Relaxed structures: HgP4

Films of HgP4 with (010) faces were cut to different thicknesses. Each has the bulk's composition, and bare surfaces. The in-plane lattice was held at the bulk's, and all atoms relaxed.

HgP4 (P21/c), relaxed in r2SCAN+rVV10:
{"group": "P2_1/c", "cell": {"a": 5.45, "b": 5.218, "c": 7.78, "beta": 106.23}, "sites": [["Hg", "2a", 0, 0, 0], ["P", "4e", 0.2682, 0.2172, 0.7379], ["P", "4e", 0.3968, 0.5894, 0.0922]]}

The (010) surface of HgP4 (P21/c), 7.8 Å film, relaxed in r2SCAN+rVV10:
15
Lattice="7.7836 -0.0399 0 -1.4975 5.2386 0 0 0 20.4384" pbc="T T F"
P 1.67 4.518 6.733
P 3.995 1.503 7.089
Hg -0.416 4.485 8.11
P 2.703 3.056 8.242
P 5.491 0.987 8.661
P 1.442 1.578 9.172
P 6.077 2.894 9.658
Hg 3.892 -0.02 10.219
P 0.209 2.305 10.781
P 4.844 3.621 11.266
P 0.795 4.212 11.778
P 3.583 2.143 12.196
Hg 6.702 0.713 12.329
P 2.291 3.696 13.349
P 4.616 0.68 13.706

The (010) surface of HgP4 (P21/c), 10.4 Å film, relaxed in r2SCAN+rVV10:
20
Lattice="7.7836 -0.0399 0 -1.4975 5.2386 0 0 0 23.0325" pbc="T T F"
P 1.499 4.579 6.747
P 3.853 1.536 7.139
Hg -0.588 4.535 8.109
P 2.572 3.147 8.228
P 5.144 1.035 8.874
P 1.302 1.644 9.141
P 5.871 2.981 9.654
Hg 3.414 0.336 10.573
P -0.019 2.279 10.699
P 4.49 3.941 11.096
P 0.599 3.961 11.936
P 3.873 2.259 12.334
Hg 7.306 0.316 12.46
P 1.98 3.001 13.379
P 5.194 1.624 13.891
P 1.252 1.055 14.158
P 6.464 3.127 14.805
Hg 3.304 4.515 14.924
P -0.039 1.556 15.893
P 5.391 4.559 16.286

The (010) surface of HgP4 (P21/c), 13.0 Å film, relaxed in r2SCAN+rVV10:
25
Lattice="7.7836 -0.0399 0 -1.4975 5.2386 0 0 0 25.6266" pbc="T T F"
P 1.71 4.466 6.764
P 4.05 1.43 7.146
Hg -0.38 4.401 8.121
P 2.771 3.034 8.256
P 5.348 0.922 8.872
P 1.472 1.53 9.131
P 6.084 2.856 9.678
Hg 3.584 0.262 10.521
P 0.144 2.073 10.726
P 4.808 3.854 11.213
P 0.82 3.82 11.836
P 4.058 2.139 12.325
Hg 0 0 12.813
P 2.228 3.06 13.301
P 5.466 1.379 13.791
P 1.478 1.344 14.414
P 6.142 3.125 14.9
Hg 2.702 4.937 15.106
P 0.202 2.343 15.949
P 4.814 3.669 16.496
P 0.938 4.276 16.755
P 3.515 2.165 17.371
Hg 6.666 0.798 17.505
P 2.236 3.769 18.481
P 4.577 0.733 18.863

The (010) surface of HgP4 (P21/c), 15.6 Å film, relaxed in r2SCAN+rVV10:
30
Lattice="7.7836 -0.0399 0 -1.4975 5.2386 0 0 0 28.2207" pbc="T T F"
P 1.591 4.54 6.77
P 3.935 1.501 7.156
Hg -0.501 4.47 8.125
P 2.652 3.108 8.261
P 5.223 0.993 8.89
P 1.343 1.606 9.121
P 5.967 2.926 9.687
Hg 3.438 0.358 10.529
P 0.032 2.155 10.729
P 4.666 3.907 11.208
P 0.698 3.9 11.842
P 3.905 2.218 12.352
Hg 7.604 0.042 12.765
P 2.126 3.224 13.331
P 5.216 1.424 13.914
P 1.324 1.444 14.307
P 6.017 3.204 14.89
Hg 3.712 0.062 15.456
P 0.013 2.238 15.869
P 4.59 3.88 16.379
P 0.774 3.927 17.012
P 3.924 2.135 17.492
Hg 7.33 0.338 17.692
P 2.075 2.946 18.533
P 5.235 1.586 19.1
P 1.331 1.013 19.331
P 6.543 3.088 19.96
Hg 3.391 4.45 20.096
P 0.043 1.521 21.064
P 5.483 4.52 21.451
